Relaxed structures: Hg3ZnSe2Te2

Films of Hg3ZnSe2Te2 with (11-20) faces were cut to different thicknesses. Each has the bulk's composition, and bare surfaces. Indices refer to the conventional cell of the ordered crystal (R3m). The in-plane lattice was held at the bulk's, and all atoms relaxed.

The (11-20) surface of Hg3ZnSe2Te2 (R3m), 4.4 Å film, relaxed in r2SCAN:
16
Lattice="14.7775 0.0048 0 -1.3233 7.5369 0 0 0 15.1919" pbc="T T F"
Te 5.814 2.236 6.114
Te 12.7 5.875 6.068
Se 9.932 0.245 6.333
Se 2.089 4.012 6.66
Hg 7.442 0.256 7.212
Hg 10.144 5.797 7.194
Zn 3.472 2.113 7.252
Hg -0.479 3.979 7.33
Hg 0.183 0.211 7.862
Zn 2.81 5.881 7.94
Hg 10.806 2.029 7.998
Hg 6.781 4.024 7.98
Se 2.751 0.244 8.532
Se 9.27 4.013 8.859
Te 13.362 2.107 9.123
Te 5.152 6.004 9.078

The (11-20) surface of Hg3ZnSe2Te2 (R3m), 4.4 Å film, relaxed in PBEsol:
16
Lattice="14.6358 0 0 -1.313 7.4784 0 0 0 15.1919" pbc="T T F"
Te 5.758 2.214 6.125
Te 12.577 5.829 6.086
Se 9.838 0.247 6.331
Se 2.069 3.982 6.625
Hg 7.373 0.244 7.208
Hg 10.037 5.756 7.194
Zn 3.431 2.091 7.26
Hg -0.467 3.943 7.319
Hg 0.19 0.203 7.873
Zn 2.774 5.83 7.932
Hg 10.694 2.017 7.997
Hg 6.717 3.983 7.984
Se 2.725 0.243 8.567
Se 9.182 3.986 8.861
Te 13.233 2.09 9.106
Te 5.102 5.953 9.067

The (11-20) surface of Hg3ZnSe2Te2 (R3m), 6.6 Å film, relaxed in r2SCAN:
24
Lattice="14.7775 0.0048 0 -1.3233 7.5369 0 0 0 17.3837" pbc="T T F"
Te 5.8 2.388 6.167
Te 12.815 6.167 6.161
Se 10.054 0.412 6.331
Se 2.224 4.14 6.628
Hg 7.501 0.323 6.816
Hg -0.365 4.05 6.93
Hg 10.18 5.823 6.981
Zn 3.405 2.086 7.156
Se 2.761 0.298 8.692
Hg 10.475 1.556 8.692
Te 13.312 2.193 8.692
Hg 6.491 3.474 8.692
Se 9.229 4.031 8.692
Zn 2.637 5.441 8.692
Te 5.218 6.021 8.692
Hg 13.447 7.287 8.692
Zn 3.405 2.086 10.227
Hg 10.18 5.823 10.403
Hg -0.365 4.05 10.454
Hg 7.501 0.323 10.568
Se 2.224 4.14 10.756
Se 10.054 0.412 11.053
Te 5.8 2.388 11.217
Te 12.815 6.167 11.223

The (11-20) surface of Hg3ZnSe2Te2 (R3m), 6.6 Å film, relaxed in PBEsol:
24
Lattice="14.6358 0 0 -1.313 7.4784 0 0 0 17.3837" pbc="T T F"
Te 5.749 2.378 6.192
Te 12.685 6.115 6.186
Se 9.957 0.415 6.346
Se 2.202 4.106 6.627
Hg 7.425 0.317 6.843
Hg -0.368 4.018 6.947
Hg 10.066 5.784 7.001
Zn 3.374 2.064 7.181
Se 2.73 0.267 8.692
Hg 10.393 1.555 8.692
Te 13.194 2.156 8.692
Hg 6.449 3.463 8.692
Se 9.144 3.987 8.692
Zn 2.59 5.382 8.692
Te 5.156 5.965 8.692
Hg 13.338 7.223 8.692
Zn 3.374 2.064 10.203
Hg -0.368 4.018 10.437
Hg 10.066 5.784 10.383
Hg 7.425 0.317 10.541
Se 2.202 4.106 10.757
Se 9.957 0.415 11.037
Te 5.749 2.378 11.192
Te 12.685 6.115 11.198

The (11-20) surface of Hg3ZnSe2Te2 (R3m), 8.8 Å film, relaxed in r2SCAN:
32
Lattice="14.7775 0.0048 0 -1.3233 7.5369 0 0 0 19.5756" pbc="T T F"
Te 5.748 2.245 6.007
Te 12.787 6.053 6.003
Se 9.95 0.299 6.284
Se 2.192 4.135 6.757
Hg 7.409 0.268 7.026
Hg 10.232 5.867 7.106
Hg -0.411 4.074 7.152
Zn 3.468 2.134 7.282
Hg 6.739 3.768 8.097
Hg 0.156 0.047 8.171
Hg 10.625 1.936 8.168
Zn 2.659 5.501 8.711
Se 2.789 0.332 8.761
Se 9.286 4.128 8.81
Te 13.35 2.228 8.93
Te 5.251 6.01 8.945
Te 5.913 2.242 10.63
Te 12.689 5.996 10.646
Se 9.948 0.359 10.765
Se 2.127 4.101 10.815
Zn 3.32 1.732 10.865
Hg -0.506 3.816 11.404
Hg 9.964 5.704 11.408
Hg 6.077 7.537 11.478
Zn 2.806 5.902 12.293
Hg 0.251 0.306 12.423
Hg 10.893 2.098 12.47
Hg 6.747 4.037 12.549
Se 2.854 0.367 12.818
Se 9.288 4.068 13.292
Te 13.449 2.285 13.572
Te 5.087 6.013 13.569

The (11-20) surface of Hg3ZnSe2Te2 (R3m), 8.8 Å film, relaxed in PBEsol:
32
Lattice="14.6358 0 0 -1.313 7.4784 0 0 0 19.5756" pbc="T T F"
Te 5.702 2.265 6.049
Te 12.662 6.015 6.031
Se 9.883 0.353 6.336
Se 2.178 4.112 6.76
Hg 7.363 0.297 7.019
Hg -0.407 4.047 7.142
Hg 10.118 5.837 7.103
Zn 3.434 2.115 7.309
Hg 6.637 3.694 8.218
Hg -1.165 7.441 8.263
Hg 10.508 1.841 8.367
Zn 2.608 5.464 8.723
Se 2.762 0.32 8.782
Se 9.198 4.106 8.813
Te 13.252 2.198 8.92
Te 5.188 5.985 8.916
Te 5.844 2.246 10.659
Te 12.595 5.937 10.656
Se 9.854 0.367 10.763
Se 2.106 4.059 10.794
Zn 3.264 1.725 10.853
Hg 9.852 5.58 11.209
Hg -0.509 3.701 11.313
Hg 5.981 7.434 11.358
Zn 2.777 5.854 12.266
Hg 0.249 0.307 12.433
Hg 10.774 2.097 12.473
Hg 6.706 4.036 12.556
Se 2.834 0.373 12.815
Se 9.227 4.092 13.24
Te 13.318 2.276 13.545
Te 5.046 6.004 13.526

The (11-20) surface of Hg3ZnSe2Te2 (R3m), 11.0 Å film, relaxed in r2SCAN:
40
Lattice="14.7775 0.0048 0 -1.3233 7.5369 0 0 0 21.7675" pbc="T T F"
Te 12.815 6.215 6.044
Te 5.712 2.365 6.073
Se 10.071 0.415 6.308
Hg 7.524 0.426 6.775
Se 2.255 4.164 6.811
Hg -0.345 4.19 6.946
Hg 10.246 5.864 7.042
Zn 3.446 2.112 7.351
Hg 6.572 3.657 8.416
Hg 10.568 1.719 8.55
Hg -1.216 7.422 8.487
Te 13.376 2.263 8.627
Te 5.217 6.102 8.624
Se 9.255 4.096 8.701
Zn 2.641 5.515 8.821
Se 2.789 0.336 8.866
Se 10.038 0.411 10.884
Zn 3.279 1.762 10.884
Te 5.882 2.345 10.884
Hg -0.478 3.667 10.884
Se 2.178 4.149 10.884
Hg 9.977 5.553 10.884
Te 12.781 6.066 10.884
Hg 6.093 7.503 10.884
Se 2.789 0.336 12.902
Zn 2.641 5.515 12.947
Te 13.376 2.263 13.14
Se 9.255 4.096 13.067
Te 5.217 6.102 13.144
Hg 10.568 1.719 13.218
Hg -1.216 7.422 13.281
Hg 6.572 3.657 13.351
Zn 3.446 2.112 14.416
Hg 10.246 5.864 14.725
Hg -0.345 4.19 14.822
Hg 7.524 0.426 14.993
Se 2.255 4.164 14.956
Se 10.071 0.415 15.459
Te 5.712 2.365 15.694
Te 12.815 6.215 15.724

The (11-20) surface of Hg3ZnSe2Te2 (R3m), 11.0 Å film, relaxed in PBEsol:
40
Lattice="14.6358 0 0 -1.313 7.4784 0 0 0 21.7675" pbc="T T F"
Te 5.666 2.356 6.115
Te 12.681 6.155 6.088
Se 9.971 0.423 6.339
Hg 7.442 0.41 6.823
Se 2.244 4.136 6.824
Hg -0.339 4.152 6.977
Hg 10.119 5.829 7.07
Zn 3.42 2.092 7.389
Hg 6.524 3.626 8.447
Hg -1.201 7.353 8.505
Hg 10.484 1.709 8.572
Te 13.258 2.233 8.65
Se 9.171 4.057 8.724
Te 5.165 6.045 8.651
Zn 2.603 5.469 8.836
Se 2.757 0.317 8.886
Se 9.945 0.413 10.884
Zn 3.234 1.751 10.884
Te 5.82 2.326 10.884
Hg -0.486 3.651 10.884
Se 2.149 4.108 10.884
Hg 9.87 5.514 10.884
Te 12.651 6.019 10.884
Hg 6.034 7.454 10.884
Se 2.757 0.317 12.881
Zn 2.603 5.469 12.932
Se 9.171 4.057 13.043
Te 13.258 2.233 13.117
Te 5.165 6.045 13.116
Hg 10.484 1.709 13.195
Hg 6.524 3.626 13.32
Hg -1.201 7.353 13.262
Zn 3.42 2.092 14.378
Hg 10.119 5.829 14.698
Hg -0.339 4.152 14.79
Hg 7.442 0.41 14.944
Se 2.244 4.136 14.943
Se 9.971 0.423 15.428
Te 5.666 2.356 15.653
Te 12.681 6.155 15.68
